Computed properties of Co3Ni3Cu2 (Pmn21)

Co3Ni3Cu2 was derived from Ni3Cu (Imm2) by making a 2 + 2 superlattice of Ni and Co (100) planes ({11-20} on the underlying hexagonal axes).

We optimised the atoms and lattice with plane-wave PBEsol in VASP, keeping the symmetry. We then ran r2SCAN (VASP) on the result. For comparison we relaxed it with the machine-learned potential MACE-MPA-0.

Computing times, on virtual CPUs of a shared Intel Xeon server
Method | k-points | One run
PBEsol (VASP) | 7×6×4 | 4.4 min on 16 CPUs
r2SCAN (VASP) | 7×6×4 | 15 min on 16 CPUs
MACE-MPA-0 | n/a | under 1 s on 1 CPU
One run is the wall time to compute the 16-atom cell from scratch, at fixed geometry with those k-points, plus any analysis of its bands, orbitals and charges, which differs between methods.

The density of states is a broadened average over interpolated bands, and can be 20% or more from the value at the Fermi level itself. The spins were started parallel, and another order may lie lower.

The crystal is orthorhombic (Pmn21). Its primitive cell in POSCAR format:
Co3Ni3Cu2
1.0
0 4.2488 0
0 0 4.9646
8.0576 0 0
Co Ni Cu
6 6 4
Direct
0.0063 0.0018 0
0.5063 0.2482 0.5
0.6645 0.0018 0.7461
0.1645 0.2482 0.2461
0.6645 0.0018 0.2539
0.1645 0.2482 0.7539
0.0087 0.5014 0
0.5087 0.7486 0.5
0.6677 0.5017 0.7469
0.1677 0.7483 0.2469
0.6677 0.5017 0.2531
0.1677 0.7483 0.7531
0.009 0.9983 0.5
0.0085 0.4989 0.5
0.509 0.2517 0
0.5085 0.7511 0

At 0 K, MACE-MPA-0 finds no imaginary vibration in a supercell of 64 atoms. In PBEsol it is unstable against its elements.

Property | PBEsol | MACE-MPA-0 | r2SCAN
Formation energy (eV/atom) | 0.083 | 0.074 | n/a
Spin moment per atom (μB) | 0.82 | n/a | 0.91
Volume per atom (Å³) | 10.62 | 11.15 | n/a
Bulk modulus (GPa) | n/a | 177 | n/a
Density of states within 0.4 eV of E_F (states/eV per atom) | 1.15 | n/a | 0.86

It has no band gap in PBEsol, and the states at the Fermi level are mainly Co d and Ni d.